Computed properties of TiPdTe2S2 (P2/m)

TiPdTe2S2 was modelled from PtPdTe2S2 (P2/m; itself made from PdTe2 by substitution) by replacing Pt by Ti.

How was it computed?
VASP relaxed the cell in r2SCAN, with PBE PAW potentials (S, Ti_sv, Pd, Te), a 450 eV cutoff, Gaussian smearing of 0.1 eV. That geometry also served for AM05 (VASP). A copy was also relaxed with PBEsol (GPAW) and the machine-learned potential PET-OMat-S.

Computing times, on virtual CPUs of a shared Intel Xeon server
Method | k-points | One run
r2SCAN (VASP) | 8×11×6 | not given
r2SCAN (GPAW) | 8×11×6 | 7 min on 8 CPUs
PBEsol (GPAW) | 8×11×6 | 2.5 min on 6 CPUs
AM05 (VASP) | 8×11×6 | not given
LAK (VASP) | 8×11×6 | not given
HSE06 (VASP) | 4×6×4 | not given
PET-OMat-S | n/a | under 1 s on 1 CPU
One run is the wall time to compute the 6-atom cell from scratch, at fixed geometry with those k-points, plus any analysis of its bands, orbitals and charges, which differs between methods.

The cell's proportions changed by 26% as it relaxed. A machine-learned potential finds that this structure, once disturbed, distorts and gains at least 10 meV per atom. The formation energy's elemental references include the S8 molecule. The density of states is a broadened average over interpolated bands, and can be 20% or more from the value at the Fermi level itself.

Where are the atoms?
The crystal is monoclinic (P2/m). Its primitive cell in extended XYZ format, in Å:
6
Lattice="6.001 0 -0.024 0 3.6288 0 -0.117 0 6.3282" pbc="T T T"
S 4.815 0 2.065
S 1.068 0 4.239
Pd -0.059 1.814 3.164
Te 1.874 1.814 1.025
Te 4.01 1.814 5.279
Ti 0 0 0

What does the calculation predict?
Formation energy (eV/atom): r2SCAN gives −0.639, PBEsol gives −0.580, PET-OMat-S gives −0.542
Volume per atom (Å³): r2SCAN gives 22.97, PBEsol gives 21.28, PET-OMat-S gives 23.12
Bulk modulus (GPa): PET-OMat-S gives 33
Density of states at E_F (states/eV per atom): r2SCAN gives 0.40, PBEsol gives 0.47, AM05 gives 0.50

It has no band gap in r2SCAN, and the states at the Fermi level are mainly Ti d and Pd d.

What is known of its stability?
At 0 K, PET-OMat-S finds it unstable, with imaginary vibration at the zone centre (down to 70i cm⁻¹).